Relaxed structures: ZrN

Superlattices of ZrN and ZrC were built with (110) interfaces. Each has n planes of N and then n of C, and n was varied. Each stands free: its atoms and lattice relaxed, so the two kinds of layer share one in-plane lattice. The two pure crystals are given unstrained, in the same structure.

ZrN (Fm-3m), relaxed in vdW-DF3-opt2 (Quantum ESPRESSO):
{"group": "Fm-3m", "cell": {"a": 4.576}, "sites": [["N", "4b", 0, 0, 0.5], ["Zr", "4a", 0, 0, 0]]}

ZrN (Fm-3m), relaxed in mBEEF (VASP):
{"group": "Fm-3m", "cell": {"a": 4.57}, "sites": [["N", "4b", 0, 0, 0.5], ["Zr", "4a", 0, 0, 0]]}

ZrN (Fm-3m), relaxed in MS2 (GPAW):
{"group": "Fm-3m", "cell": {"a": 4.567}, "sites": [["N", "4b", 0, 0, 0.5], ["Zr", "4a", 0, 0, 0]]}

ZrN (Fm-3m), relaxed in HSE06 (VASP):
{"group": "Fm-3m", "cell": {"a": 4.563}, "sites": [["N", "4b", 0, 0, 0.5], ["Zr", "4a", 0, 0, 0]]}

ZrN (Fm-3m), relaxed in HSE03 (VASP):
{"group": "Fm-3m", "cell": {"a": 4.565}, "sites": [["N", "4b", 0, 0, 0.5], ["Zr", "4a", 0, 0, 0]]}

Zr2CN (P4/mmm), 1 + 1 superlattice, relaxed in r2SCAN (VASP):
{"group": "P4/mmm", "cell": {"a": 3.289, "c": 4.647}, "sites": [["C", "1b", 0, 0, 0.5], ["N", "1c", 0.5, 0.5, 0], ["Zr", "1a", 0, 0, 0], ["Zr", "1d", 0.5, 0.5, 0.5]]}

Zr2CN (P4/mmm), 1 + 1 superlattice, relaxed in vdW-DF3-opt2 (Quantum ESPRESSO):
{"group": "P4/mmm", "cell": {"a": 3.277, "c": 4.63}, "sites": [["C", "1b", 0, 0, 0.5], ["N", "1c", 0.5, 0.5, 0], ["Zr", "1a", 0, 0, 0], ["Zr", "1d", 0.5, 0.5, 0.5]]}

Zr2CN (P4/mmm), 1 + 1 superlattice, relaxed in mBEEF (VASP):
{"group": "P4/mmm", "cell": {"a": 3.277, "c": 4.63}, "sites": [["C", "1b", 0, 0, 0.5], ["N", "1c", 0.5, 0.5, 0], ["Zr", "1a", 0, 0, 0], ["Zr", "1d", 0.5, 0.5, 0.5]]}

Zr2CN (P4/mmm), 1 + 1 superlattice, relaxed in MS2 (GPAW):
{"group": "P4/mmm", "cell": {"a": 3.275, "c": 4.626}, "sites": [["C", "1b", 0, 0, 0.5], ["N", "1c", 0.5, 0.5, 0], ["Zr", "1a", 0, 0, 0], ["Zr", "1d", 0.5, 0.5, 0.5]]}

Zr2CN (P4/mmm), 1 + 1 superlattice, relaxed in HSE06 (VASP):
{"group": "P4/mmm", "cell": {"a": 3.272, "c": 4.628}, "sites": [["C", "1b", 0, 0, 0.5], ["N", "1c", 0.5, 0.5, 0], ["Zr", "1a", 0, 0, 0], ["Zr", "1d", 0.5, 0.5, 0.5]]}

Zr2CN (P4/mmm), 1 + 1 superlattice, relaxed in HSE03 (VASP):
{"group": "P4/mmm", "cell": {"a": 3.273, "c": 4.63}, "sites": [["C", "1b", 0, 0, 0.5], ["N", "1c", 0.5, 0.5, 0], ["Zr", "1a", 0, 0, 0], ["Zr", "1d", 0.5, 0.5, 0.5]]}

Zr2CN (Pmmn), 2 + 2 superlattice, relaxed in r2SCAN (VASP):
{"group": "Pmmn", "origin": 2, "cell": {"a": 3.292, "b": 4.641, "c": 6.593}, "sites": [["C", "2b", 0.25, 0.75, 0.1292], ["N", "2b", 0.25, 0.75, 0.6212], ["Zr", "2a", 0.25, 0.25, 0.1224], ["Zr", "2a", 0.25, 0.25, 0.6294]]}

Zr2CN (Pmmn), 2 + 2 superlattice, relaxed in PBEsol (VASP):
{"group": "Pmmn", "origin": 2, "cell": {"a": 3.267, "b": 4.606, "c": 6.538}, "sites": [["C", "2b", 0.25, 0.75, 0.1285], ["N", "2b", 0.25, 0.75, 0.6218], ["Zr", "2a", 0.25, 0.25, 0.1233], ["Zr", "2a", 0.25, 0.25, 0.6281]]}

Zr2CN (Pmmm), 3 + 3 superlattice, relaxed in r2SCAN (VASP):
{"group": "Pmmm", "cell": {"a": 3.294, "b": 4.65, "c": 9.87}, "sites": [["C", "1b", 0.5, 0, 0], ["C", "2r", 0, 0.5, 0.1717], ["N", "1g", 0, 0.5, 0.5], ["N", "2s", 0.5, 0, 0.3389], ["Zr", "1c", 0, 0, 0.5], ["Zr", "1f", 0.5, 0.5, 0], ["Zr", "2q", 0, 0, 0.1647], ["Zr", "2t", 0.5, 0.5, 0.3314]]}

Zr2CN (Pmmm), 3 + 3 superlattice, relaxed in PBEsol (VASP):
{"group": "Pmmm", "cell": {"a": 3.27, "b": 4.611, "c": 9.79}, "sites": [["C", "1b", 0.5, 0, 0], ["C", "2r", 0, 0.5, 0.1711], ["N", "1g", 0, 0.5, 0.5], ["N", "2s", 0.5, 0, 0.338], ["Zr", "1c", 0, 0, 0.5], ["Zr", "1f", 0.5, 0.5, 0], ["Zr", "2q", 0, 0, 0.1656], ["Zr", "2t", 0.5, 0.5, 0.3323]]}

ZrC (Fm-3m), relaxed in r2SCAN (VASP):
{"group": "Fm-3m", "cell": {"a": 4.713}, "sites": [["C", "4b", 0, 0, 0.5], ["Zr", "4a", 0, 0, 0]]}

ZrC (Fm-3m), relaxed in mBEEF (VASP):
{"group": "Fm-3m", "cell": {"a": 4.695}, "sites": [["C", "4b", 0, 0, 0.5], ["Zr", "4a", 0, 0, 0]]}

ZrC (Fm-3m), relaxed in MS2 (GPAW):
{"group": "Fm-3m", "cell": {"a": 4.693}, "sites": [["C", "4b", 0, 0, 0.5], ["Zr", "4a", 0, 0, 0]]}

ZrC (Fm-3m), relaxed in HSE06 (VASP):
{"group": "Fm-3m", "cell": {"a": 4.692}, "sites": [["C", "4b", 0, 0, 0.5], ["Zr", "4a", 0, 0, 0]]}

ZrC (Fm-3m), relaxed in HSE03 (VASP):
{"group": "Fm-3m", "cell": {"a": 4.693}, "sites": [["C", "4b", 0, 0, 0.5], ["Zr", "4a", 0, 0, 0]]}
